Relaxed structures: Ag5Cu3

In Ag5Cu3, one Ag atom in 20 (site 2 of 3) was replaced by Li, Au or Pb. All runs used one cell of 32 atoms, in which the atoms and the lattice relaxed.

Li substituting for Ag (site 2 of 3) in Ag5Cu3 (P4/mmm), 1 in 20, relaxed in r2SCAN:
{"group": "I4mm", "cell": {"a": 5.721, "c": 29.35}, "sites": [["Ag", "2a", 0, 0, 0.2491], ["Ag", "2a", 0, 0, 0.3902], ["Ag", "2a", 0, 0, 0.6058], ["Ag", "2a", 0, 0, 0.7497], ["Ag", "2a", 0, 0, 0.894], ["Ag", "4b", 0, 0.5, 0.1078], ["Ag", "4b", 0, 0.5, 0.2493], ["Ag", "4b", 0, 0.5, 0.3921], ["Ag", "8c", 0.2492, 0.2492, 0.8206], ["Ag", "8c", 0.2497, 0.2497, 0.178], ["Cu", "2a", 0, 0, 0.504], ["Cu", "2a", 0, 0, 0.9971], ["Cu", "4b", 0, 0.5, 0.0008], ["Cu", "8c", 0.239, 0.239, 0.0485], ["Cu", "8c", 0.2417, 0.2417, 0.4527], ["Li", "2a", 0, 0, 0.1109]]}

Li substituting for Ag (site 2 of 3) in Ag5Cu3 (P4/mmm), 1 in 20, relaxed in PBEsol:
{"group": "I4mm", "cell": {"a": 5.674, "c": 29.009}, "sites": [["Ag", "2a", 0, 0, 0.2492], ["Ag", "2a", 0, 0, 0.3892], ["Ag", "2a", 0, 0, 0.6066], ["Ag", "2a", 0, 0, 0.7497], ["Ag", "2a", 0, 0, 0.8931], ["Ag", "4b", 0, 0.5, 0.1087], ["Ag", "4b", 0, 0.5, 0.2493], ["Ag", "4b", 0, 0.5, 0.3911], ["Ag", "8c", 0.249, 0.249, 0.8201], ["Ag", "8c", 0.2499, 0.2499, 0.1785], ["Cu", "2a", 0, 0, 0.5043], ["Cu", "2a", 0, 0, 0.9968], ["Cu", "4b", 0, 0.5, 0.0008], ["Cu", "8c", 0.2384, 0.2384, 0.0493], ["Cu", "8c", 0.2414, 0.2414, 0.4518], ["Li", "2a", 0, 0, 0.1123]]}

Au substituting for Ag (site 2 of 3) in Ag5Cu3 (P4/mmm), 1 in 20, relaxed in r2SCAN:
{"group": "I4mm", "cell": {"a": 5.753, "c": 29.257}, "sites": [["Ag", "2a", 0, 0, 0.2504], ["Ag", "2a", 0, 0, 0.3899], ["Ag", "2a", 0, 0, 0.6057], ["Ag", "2a", 0, 0, 0.7497], ["Ag", "2a", 0, 0, 0.8944], ["Ag", "4b", 0, 0.5, 0.108], ["Ag", "4b", 0, 0.5, 0.25], ["Ag", "4b", 0, 0.5, 0.3924], ["Ag", "8c", 0.2484, 0.2484, 0.821], ["Ag", "8c", 0.2489, 0.2489, 0.6791], ["Au", "2a", 0, 0, 0.1089], ["Cu", "2a", 0, 0, 0.5044], ["Cu", "2a", 0, 0, 0.9955], ["Cu", "4b", 0, 0.5, 0.4999], ["Cu", "8c", 0.2399, 0.2399, 0.4525], ["Cu", "8c", 0.2404, 0.2404, 0.0475]]}

Au substituting for Ag (site 2 of 3) in Ag5Cu3 (P4/mmm), 1 in 20, relaxed in PBEsol:
{"group": "I4mm", "cell": {"a": 5.704, "c": 28.912}, "sites": [["Ag", "2a", 0, 0, 0.2503], ["Ag", "2a", 0, 0, 0.3893], ["Ag", "2a", 0, 0, 0.607], ["Ag", "2a", 0, 0, 0.7498], ["Ag", "2a", 0, 0, 0.8931], ["Ag", "4b", 0, 0.5, 0.1089], ["Ag", "4b", 0, 0.5, 0.2501], ["Ag", "4b", 0, 0.5, 0.3913], ["Ag", "8c", 0.2486, 0.2486, 0.8205], ["Ag", "8c", 0.249, 0.249, 0.6796], ["Au", "2a", 0, 0, 0.1097], ["Cu", "2a", 0, 0, 0.5037], ["Cu", "2a", 0, 0, 0.9962], ["Cu", "4b", 0, 0.5, 0.4999], ["Cu", "8c", 0.2415, 0.2415, 0.4516], ["Cu", "8c", 0.242, 0.242, 0.0484]]}

Pb substituting for Ag (site 2 of 3) in Ag5Cu3 (P4/mmm), 1 in 20, relaxed in r2SCAN:
{"group": "I4mm", "cell": {"a": 5.809, "c": 29.24}, "sites": [["Ag", "2a", 0, 0, 0.2517], ["Ag", "2a", 0, 0, 0.3946], ["Ag", "2a", 0, 0, 0.6114], ["Ag", "2a", 0, 0, 0.7528], ["Ag", "2a", 0, 0, 0.8891], ["Ag", "4b", 0, 0.5, 0.1076], ["Ag", "4b", 0, 0.5, 0.252], ["Ag", "4b", 0, 0.5, 0.3923], ["Ag", "8c", 0.2477, 0.2477, 0.6821], ["Ag", "8c", 0.2478, 0.2478, 0.322], ["Cu", "2a", 0, 0, 0.0039], ["Cu", "2a", 0, 0, 0.4909], ["Cu", "4b", 0, 0.5, 0.4983], ["Cu", "8c", 0.2288, 0.2288, 0.5446], ["Cu", "8c", 0.2357, 0.2357, 0.9515], ["Pb", "2a", 0, 0, 0.1044]]}

Pb substituting for Ag (site 2 of 3) in Ag5Cu3 (P4/mmm), 1 in 20, relaxed in PBEsol:
{"group": "I4mm", "cell": {"a": 5.755, "c": 28.93}, "sites": [["Ag", "2a", 0, 0, 0.2516], ["Ag", "2a", 0, 0, 0.3938], ["Ag", "2a", 0, 0, 0.6123], ["Ag", "2a", 0, 0, 0.7529], ["Ag", "2a", 0, 0, 0.8881], ["Ag", "4b", 0, 0.5, 0.1085], ["Ag", "4b", 0, 0.5, 0.252], ["Ag", "4b", 0, 0.5, 0.3913], ["Ag", "8c", 0.2476, 0.2476, 0.3215], ["Ag", "8c", 0.2479, 0.2479, 0.6825], ["Cu", "2a", 0, 0, 0.004], ["Cu", "2a", 0, 0, 0.491], ["Cu", "4b", 0, 0.5, 0.4983], ["Cu", "8c", 0.2292, 0.2292, 0.5455], ["Cu", "8c", 0.236, 0.236, 0.9506], ["Pb", "2a", 0, 0, 0.1057]]}
